Relaxed structures: Ti2HfCN2

Biaxial strain was applied to Ti2HfCN2 in the (0001) plane. Positive strain is tensile. The atoms and the rest of the lattice relaxed, so that the only stress is the imposed one.

Ti2HfCN2 (P3m1), -1% biaxial strain in the (0001) plane, relaxed in PBE (GPAW):
{"group": "P3m1", "cell": {"a": 3.084, "c": 7.622}, "sites": [["C", "1a", 0, 0, 0.8208], ["Hf", "1b", "1/3", "2/3", 0.9982], ["N", "1b", "1/3", "2/3", 0.4962], ["N", "1c", "2/3", "1/3", 0.1808], ["Ti", "1a", 0, 0, 0.3428], ["Ti", "1c", "2/3", "1/3", 0.6612]]}

Ti2HfCN2 (P3m1), +1% biaxial strain in the (0001) plane, relaxed in PBE (GPAW):
{"group": "P3m1", "cell": {"a": 3.147, "c": 7.526}, "sites": [["C", "1a", 0, 0, 0.8219], ["Hf", "1b", "1/3", "2/3", 0.9979], ["N", "1b", "1/3", "2/3", 0.4956], ["N", "1c", "2/3", "1/3", 0.1799], ["Ti", "1a", 0, 0, 0.3442], ["Ti", "1c", "2/3", "1/3", 0.6604]]}

Ti2HfCN2 (P3m1), +2% biaxial strain in the (0001) plane, relaxed in PBE (GPAW):
{"group": "P3m1", "cell": {"a": 3.178, "c": 7.478}, "sites": [["C", "1a", 0, 0, 0.8226], ["Hf", "1b", "1/3", "2/3", 0.9976], ["N", "1b", "1/3", "2/3", 0.4953], ["N", "1c", "2/3", "1/3", 0.1795], ["Ti", "1a", 0, 0, 0.3454], ["Ti", "1c", "2/3", "1/3", 0.6597]]}

Ti2HfCN2 (P3m1), +2% biaxial strain in the (0001) plane, other dimensions held, relaxed in PBE (GPAW):
{"group": "P3m1", "cell": {"a": 3.178, "c": 7.573}, "sites": [["C", "1a", 0, 0, 0.8227], ["Hf", "1b", "1/3", "2/3", 0.9975], ["N", "1b", "1/3", "2/3", 0.4953], ["N", "1c", "2/3", "1/3", 0.1791], ["Ti", "1a", 0, 0, 0.3449], ["Ti", "1c", "2/3", "1/3", 0.6605]]}
